Relaxed structures: Mg2HfZrSb4

In Mg2HfZrSb4, a fraction x of the Mg atoms was replaced by Sr. Every composition used one cell of 16 atoms with 4 of these sites, and the atoms and the lattice relaxed.

Mg2HfZrSb4 (P2/m), relaxed in PBEsol (VASP):
{"group": "P2/m", "cell": {"a": 6.962, "b": 4.019, "c": 7.482, "beta": 108.07}, "sites": [["Hf", "1f", 0, 0.5, 0.5], ["Mg", "1a", 0, 0, 0], ["Mg", "1e", 0.5, 0.5, 0], ["Sb", "2m", 0.2464, 0, 0.7454], ["Sb", "2n", 0.2493, 0.5, 0.2539], ["Zr", "1g", 0.5, 0, 0.5]]}

SrMg3Hf2Zr2Sb8 (C2/m), relaxed in PBEsol (VASP):
{"group": "C2/m", "cell": {"a": 14.021, "b": 8.098, "c": 8.69, "beta": 122.51}, "sites": [["Hf", "4f", 0.25, 0.25, 0.5], ["Mg", "2b", 0, 0.5, 0], ["Mg", "4e", 0.25, 0.25, 0], ["Sb", "4i", 0.2397, 0.5, 0.734], ["Sb", "4i", 0.2476, 0, 0.7393], ["Sb", "8j", 0.0031, 0.2589, 0.265], ["Sr", "2a", 0, 0, 0], ["Zr", "2c", 0, 0, 0.5], ["Zr", "2d", 0, 0.5, 0.5]]}

SrMgHfZrSb4 (P-1), relaxed in PBEsol (VASP):
{"group": "P-1", "cell": {"a": 8.174, "b": 8.175, "c": 8.789, "alpha": 62.67, "beta": 62.66, "gamma": 60.63}, "sites": [["Hf", "1b", 0, 0, 0.5], ["Hf", "1f", 0.5, 0, 0.5], ["Mg", "1c", 0, 0.5, 0], ["Mg", "1d", 0.5, 0, 0], ["Sb", "2i", 0.2393, 0.2355, 0.271], ["Sb", "2i", 0.2467, 0.7493, 0.2745], ["Sb", "2i", 0.2521, 0.7547, 0.7243], ["Sb", "2i", 0.2632, 0.2595, 0.7299], ["Sr", "1a", 0, 0, 0], ["Sr", "1e", 0.5, 0.5, 0], ["Zr", "1g", 0, 0.5, 0.5], ["Zr", "1h", 0.5, 0.5, 0.5]]}

Sr3MgHf2Zr2Sb8 (C2/m), relaxed in PBEsol (VASP):
{"group": "C2/m", "cell": {"a": 14.424, "b": 8.329, "c": 8.9, "beta": 122.66}, "sites": [["Hf", "2c", 0, 0, 0.5], ["Hf", "2d", 0, 0.5, 0.5], ["Mg", "2a", 0, 0, 0], ["Sb", "4i", 0.2382, 0, 0.7172], ["Sb", "4i", 0.2441, 0.5, 0.7212], ["Sb", "8j", 0.0114, 0.2428, 0.2799], ["Sr", "2b", 0, 0.5, 0], ["Sr", "4e", 0.25, 0.25, 0], ["Zr", "4f", 0.25, 0.25, 0.5]]}
